Monoclinic W2SeTe3 from first principles

This crystal was derived from Mo2SeTe3 (P21/m; itself made from MoTe2 by substitution) by replacing Mo by W.

r2SCAN+D3(BJ): meta-GGA DFT (VASP), gave the structure
rev-vdW-DF2: plane-wave DFT (VASP), relaxed for itself

Computing times, on virtual CPUs of a shared Intel Xeon server
Method | k-points | One run
r2SCAN+D3(BJ) (VASP) | 5×9×2 | not given
r2SCAN+D3(BJ) (GPAW) | 5×9×2 | 4.1 min on 8 CPUs
rev-vdW-DF2 (VASP) | 5×9×2 | not given
r2SCAN (VASP) | 5×9×2 | not given
One run is the wall time to compute the 12-atom cell from scratch, at fixed geometry with those k-points, plus any analysis of its bands, orbitals and charges, which differs between methods.

The density of states is a broadened average over interpolated bands, and can be 20% or more from the value at the Fermi level itself.

{"space_group": "P21/m (No. 11)", "abc_angstrom": [6.25, 3.436, 14.038], "angles": [90, 96.86, 90], "sites": [["Se", "2e", 0.1135, 0.75, 0.1333], ["W", "2e", 0.1782, 0.25, 0.0084], ["W", "2e", 0.6771, 0.25, 0.4928], ["Te", "2e", 0.6026, 0.25, 0.1068], ["Te", "2e", 0.4599, 0.25, 0.6494], ["Te", "2e", 0.0423, 0.25, 0.3931]]}

Property | r2SCAN+D3(BJ) | rev-vdW-DF2
Formation energy (eV/atom) | −0.227 | −0.182
Volume per atom (Å³) | 24.94 | 24.97
Density of states within 0.4 eV of E_F (states/eV per atom) | 0.22 | 0.27

It has no band gap in r2SCAN+D3(BJ), and the states at the Fermi level are mainly W d and Te p.